Relaxed structures: CdZnTe2

One point defect at a time was put into CdZnTe2: Zn vacancy; Cd vacancy. The perfect cell has 32 atoms. Its lattice was held, and the atoms relaxed.

A neutral Zn vacancy in CdZnTe2 (P-4m2), 32-atom cell, relaxed in PBEsol (GPAW):
{"group": "I-42m", "cell": {"a": 12.492, "c": 12.595}, "sites": [["Cd", "16j", 0.0064, 0.246, 0.2552], ["Te", "8i", 0.1178, 0.1178, 0.3968], ["Te", "8i", 0.1243, 0.1243, 0.8814], ["Te", "16j", 0.1257, 0.3742, 0.1157], ["Zn", "2a", 0, 0, 0], ["Zn", "4c", 0, 0.5, 0], ["Zn", "8i", 0.2481, 0.2481, 0.4941]]}
